Relaxed structures: Mg4IrCu2

The outermost plane of Mg on both faces of a (0001) film of Mg4IrCu2 was replaced by Al, Cd or In. The film has 14 atoms in its cell. They relaxed, at the in-plane lattice that an earlier step gave it.

A (0001) film of Mg4IrCu2, about 14 Å thick (on the ordered crystal's own axes), relaxed in PBEsol:
14
Lattice="4.3706 0 0 -2.1853 3.785 0 0 0 25.4177" pbc="T T F"
Mg 0 2.523 6.543
Cu 0 0 7.652
Mg 2.185 1.262 8.237
Ir 0 2.523 9.188
Mg 0 0 10.198
Cu 2.185 1.262 10.783
Mg 0 2.523 11.895
Mg 2.185 1.262 13.523
Cu 0 2.523 14.634
Mg 0 0 15.22
Ir 2.185 1.262 16.229
Mg 0 2.523 17.181
Cu 0 0 17.766
Mg 2.185 1.262 18.875

A (0001) film of Mg4IrCu2, about 14 Å thick (on the ordered crystal's own axes), relaxed in r2SCAN:
14
Lattice="4.3706 0 0 -2.1853 3.785 0 0 0 25.4177" pbc="T T F"
Mg 0 2.523 6.514
Cu 0 0 7.593
Mg 2.185 1.262 8.219
Ir 0 2.523 9.166
Mg 0 0 10.148
Cu 2.185 1.262 10.783
Mg 0 2.523 11.878
Mg 2.185 1.262 13.54
Cu 0 2.523 14.635
Mg 0 0 15.269
Ir 2.185 1.262 16.251
Mg 0 2.523 17.198
Cu 0 0 17.825
Mg 2.185 1.262 18.904

A (0001) film of Mg4IrCu2, about 14 Å thick (on the ordered crystal's own axes), with Al for the outermost Mg, relaxed in PBEsol:
14
Lattice="4.3706 0 0 -2.1853 3.785 0 0 0 25.3329" pbc="T T F"
Al 0 2.523 6.761
Cu 0 0 7.405
Mg 2.185 1.262 8.165
Ir 0 2.523 9.196
Mg 0 0 10.076
Cu 2.185 1.262 10.716
Mg 0 2.523 11.871
Mg 2.185 1.262 13.462
Cu 0 2.523 14.617
Mg 0 0 15.257
Ir 2.185 1.262 16.137
Mg 0 2.523 17.168
Cu 0 0 17.928
Al 2.185 1.262 18.572

A (0001) film of Mg4IrCu2, about 14 Å thick (on the ordered crystal's own axes), with Al for the outermost Mg, relaxed in r2SCAN:
14
Lattice="4.3706 0 0 -2.1853 3.785 0 0 0 25.3329" pbc="T T F"
Al 0 2.523 6.737
Cu 0 0 7.364
Mg 2.185 1.262 8.15
Ir 0 2.523 9.169
Mg 0 0 10.04
Cu 2.185 1.262 10.719
Mg 0 2.523 11.854
Mg 2.185 1.262 13.479
Cu 0 2.523 14.614
Mg 0 0 15.293
Ir 2.185 1.262 16.163
Mg 0 2.523 17.183
Cu 0 0 17.969
Al 2.185 1.262 18.596

A (0001) film of Mg4IrCu2, about 14 Å thick (on the ordered crystal's own axes), with Cd for the outermost Mg, relaxed in PBEsol:
14
Lattice="4.3706 0 0 -2.1853 3.785 0 0 0 25.3329" pbc="T T F"
Cd 0 2.523 6.456
Cu 0 0 7.558
Mg 2.185 1.262 8.159
Ir 0 2.523 9.186
Mg 0 0 10.136
Cu 2.185 1.262 10.724
Mg 0 2.523 11.859
Mg 2.185 1.262 13.474
Cu 0 2.523 14.609
Mg 0 0 15.197
Ir 2.185 1.262 16.147
Mg 0 2.523 17.173
Cu 0 0 17.775
Cd 2.185 1.262 18.877

A (0001) film of Mg4IrCu2, about 14 Å thick (on the ordered crystal's own axes), with Cd for the outermost Mg, relaxed in r2SCAN:
14
Lattice="4.3706 0 0 -2.1853 3.785 0 0 0 25.3329" pbc="T T F"
Cd 0 2.523 6.404
Cu 0 0 7.505
Mg 2.185 1.262 8.157
Ir 0 2.523 9.156
Mg 0 0 10.09
Cu 2.185 1.262 10.733
Mg 0 2.523 11.84
Mg 2.185 1.262 13.493
Cu 0 2.523 14.6
Mg 0 0 15.243
Ir 2.185 1.262 16.177
Mg 0 2.523 17.176
Cu 0 0 17.828
Cd 2.185 1.262 18.929

A (0001) film of Mg4IrCu2, about 14 Å thick (on the ordered crystal's own axes), with In for the outermost Mg, relaxed in PBEsol:
14
Lattice="4.3706 0 0 -2.1853 3.785 0 0 0 25.3329" pbc="T T F"
In 0 2.523 6.428
Cu 0 0 7.443
Mg 2.185 1.262 8.177
Ir 0 2.523 9.188
Mg 0 0 10.076
Cu 2.185 1.262 10.721
Mg 0 2.523 11.851
Mg 2.185 1.262 13.482
Cu 0 2.523 14.612
Mg 0 0 15.257
Ir 2.185 1.262 16.145
Mg 0 2.523 17.156
Cu 0 0 17.89
In 2.185 1.262 18.905

A (0001) film of Mg4IrCu2, about 14 Å thick (on the ordered crystal's own axes), with In for the outermost Mg, relaxed in r2SCAN:
14
Lattice="4.3706 0 0 -2.1853 3.785 0 0 0 25.3329" pbc="T T F"
In 0 2.523 6.388
Cu 0 0 7.389
Mg 2.185 1.262 8.168
Ir 0 2.523 9.155
Mg 0 0 10.031
Cu 2.185 1.262 10.725
Mg 0 2.523 11.83
Mg 2.185 1.262 13.502
Cu 0 2.523 14.607
Mg 0 0 15.302
Ir 2.185 1.262 16.178
Mg 0 2.523 17.165
Cu 0 0 17.944
In 2.185 1.262 18.945
